Relaxed structures: InGa6As2Sb5

The amount of Cd in InGa6As2Sb5 was varied, by putting it in place of one Ga atom (site 6 of 6) in cells of 42 and 14 atoms. In each cell the atoms and the lattice relaxed.

InGa6As2Sb5 (R3m), relaxed in SCAN (VASP):
{"group": "R3m", "cell": {"a": 4.284, "c": 73.496}, "sites": [["As", "3a", 0, 0, 0.6045], ["As", "3a", 0, 0, 0.8947], ["Ga", "3a", 0, 0, 0.1464], ["Ga", "3a", 0, 0, 0.2806], ["Ga", "3a", 0, 0, 0.4313], ["Ga", "3a", 0, 0, 0.5709], ["Ga", "3a", 0, 0, 0.8613], ["Ga", "3a", 0, 0, 0.9957], ["In", "3a", 0, 0, 0.7142], ["Sb", "3a", 0, 0, 0.0316], ["Sb", "3a", 0, 0, 0.1823], ["Sb", "3a", 0, 0, 0.3169], ["Sb", "3a", 0, 0, 0.4673], ["Sb", "3a", 0, 0, 0.7522]]}

InGa6As2Sb5 (R3m), relaxed in PBE (SIESTA):
{"group": "R3m", "cell": {"a": 4.369, "c": 74.949}, "sites": [["As", "3a", 0, 0, 0.1054], ["As", "3a", 0, 0, 0.3955], ["Ga", "3a", 0, 0, 0.0043], ["Ga", "3a", 0, 0, 0.1388], ["Ga", "3a", 0, 0, 0.4292], ["Ga", "3a", 0, 0, 0.5686], ["Ga", "3a", 0, 0, 0.7195], ["Ga", "3a", 0, 0, 0.8536], ["In", "3a", 0, 0, 0.2857], ["Sb", "3a", 0, 0, 0.2476], ["Sb", "3a", 0, 0, 0.5326], ["Sb", "3a", 0, 0, 0.6831], ["Sb", "3a", 0, 0, 0.8177], ["Sb", "3a", 0, 0, 0.9683]]}

Cd substituting for Ga (site 6 of 6) in InGa6As2Sb5 (R3m), 5.56% Cd, relaxed in PBEsol (VASP):
42
Lattice="0.0001 -7.4135 0.0094 -6.4203 -3.7067 -0.0094 2.0863 -1.2045 -24.5662" pbc="T T T"
Sb -2.155 -8.64 -22.271
Sb -4.356 -4.936 -22.287
Sb -0.043 -4.88 -22.277
In -4.295 -7.405 -21.059
In -0.049 -7.338 -21.057
In -2.23 -3.702 -21.067
Sb -4.242 -7.435 -18.277
Sb -0.037 -7.312 -18.277
Sb -2.246 -3.725 -18.286
Ga -4.323 -9.864 -17.362
Ga -2.179 -6.151 -17.362
Cd -0.042 -2.447 -17.33
Sb -4.31 -9.87 -14.698
Sb -2.168 -6.159 -14.698
Sb -0.024 -2.457 -14.596
Ga -2.175 -8.629 -13.749
Ga -4.308 -4.922 -13.747
Ga -0.031 -4.929 -13.738
Sb -2.173 -8.63 -11.107
Sb -4.288 -4.922 -11.109
Sb -0.021 -4.946 -11.099
Ga -4.313 -7.395 -10.194
Ga -0.026 -7.41 -10.183
Ga -2.156 -3.686 -10.192
As -4.293 -7.406 -7.736
As -0.012 -7.413 -7.726
As -2.147 -3.696 -7.735
Ga -4.295 -9.879 -7.059
Ga -2.153 -6.168 -7.059
Ga -0.011 -2.465 -7.049
As -4.291 -9.88 -4.584
As -2.149 -6.171 -4.584
As -0.007 -2.467 -4.576
Ga -2.152 -8.642 -3.919
Ga -4.289 -4.936 -3.911
Ga -0.01 -4.938 -3.901
Sb -2.149 -8.644 -1.254
Sb -4.286 -4.938 -1.239
Sb -0.007 -4.939 -1.229
Ga -4.285 -7.411 -0.34
Ga -0.017 -7.413 -0.335
Ga -2.149 -3.692 -0.344

Cd substituting for Ga (site 6 of 6) in InGa6As2Sb5 (R3m), 5.56% Cd, relaxed in PBE (SIESTA):
42
Lattice="-0.0002 -7.5748 0.0047 -6.5598 -3.7876 -0.0047 2.1593 -1.2467 -25.078" pbc="T T T"
Sb -2.186 -8.838 -22.723
Sb -4.426 -5.051 -22.731
Sb -0.026 -5.003 -22.727
In -4.368 -7.578 -21.5
In -0.028 -7.516 -21.498
In -2.251 -3.793 -21.503
Sb -4.319 -7.607 -18.662
Sb -0.018 -7.485 -18.661
Sb -2.273 -3.817 -18.666
Ga -4.395 -10.09 -17.732
Ga -2.206 -6.299 -17.732
Cd -0.02 -2.513 -17.701
Sb -4.388 -10.093 -15.007
Sb -2.2 -6.303 -15.007
Sb -0.011 -2.518 -14.908
Ga -2.204 -8.827 -14.04
Ga -4.387 -5.04 -14.038
Ga -0.015 -5.043 -14.033
Sb -2.207 -8.826 -11.344
Sb -0.009 -5.06 -11.339
Sb -4.369 -5.038 -11.344
Ga -4.392 -7.564 -10.413
Ga -0.012 -7.579 -10.407
Ga -2.189 -3.775 -10.412
As -4.38 -7.571 -7.905
As -0.006 -7.577 -7.9
As -2.188 -3.781 -7.905
Ga -4.381 -10.097 -7.206
Ga -2.192 -6.307 -7.206
Ga -0.005 -2.522 -7.198
As -4.379 -10.098 -4.679
As -2.191 -6.308 -4.679
As -0.003 -2.523 -4.673
Ga -2.193 -8.833 -3.99
Ga -4.378 -5.047 -3.981
Ga -0.005 -5.048 -3.976
Sb -2.193 -8.834 -1.268
Sb -4.377 -5.047 -1.252
Sb -0.005 -5.048 -1.247
Ga -4.374 -7.574 -0.338
Ga -0.013 -7.576 -0.336
Ga -2.192 -3.776 -0.341

Cd substituting for Ga (site 6 of 6) in InGa6As2Sb5 (R3m), 16.7% Cd, relaxed in PBEsol (VASP):
14
Lattice="-4.2524 0 0 2.1262 -3.6827 0 2.1262 1.2276 25.1382" pbc="T T T"
Sb 0 0 2.201
In 0 -2.455 3.458
Sb 0 -2.455 6.211
Cd -2.126 -1.228 7.52
Sb -2.126 -1.228 10.271
Ga 0 0 11.224
Sb 0 0 13.863
Ga 0 -2.455 14.802
As 0 -2.455 17.254
Ga 2.126 -1.228 17.963
As 2.126 -1.228 20.432
Ga 0 0 21.126
Sb 0 0 23.79
Ga 0 -2.455 24.707

Cd substituting for Ga (site 6 of 6) in InGa6As2Sb5 (R3m), 16.7% Cd, relaxed in SCAN (VASP):
14
Lattice="-4.2605 0 0 2.1302 -3.6897 0 2.1302 1.2299 25.1392" pbc="T T T"
Sb 0 0 2.214
In 0 -2.46 3.448
Sb 0 -2.46 6.207
Cd -2.13 -1.23 7.509
Sb -2.13 -1.23 10.264
Ga 0 0 11.218
Sb 0 0 13.864
Ga 0 -2.46 14.802
As 0 -2.46 17.251
Ga 2.13 -1.23 17.962
As 2.13 -1.23 20.427
Ga 0 0 21.142
Sb 0 0 23.806
Ga 0 -2.46 24.716

Cd substituting for Ga (site 6 of 6) in InGa6As2Sb5 (R3m), 16.7% Cd, relaxed in PBE (SIESTA):
14
Lattice="-4.3457 0 0 2.1728 -3.7635 0 2.1728 1.2545 25.6073" pbc="T T T"
Sb 0 0 2.275
In 0 -2.509 3.53
Sb 0 -2.509 6.337
Cd -2.173 -1.254 7.644
Sb -2.173 -1.254 10.448
Ga 0 0 11.408
Sb 0 0 14.102
Ga 0 -2.509 15.051
As 0 -2.509 17.558
Ga 2.173 -1.254 18.293
As 2.173 -1.254 20.814
Ga 0 0 21.543
Sb 0 0 24.261
Ga 0 -2.509 25.193
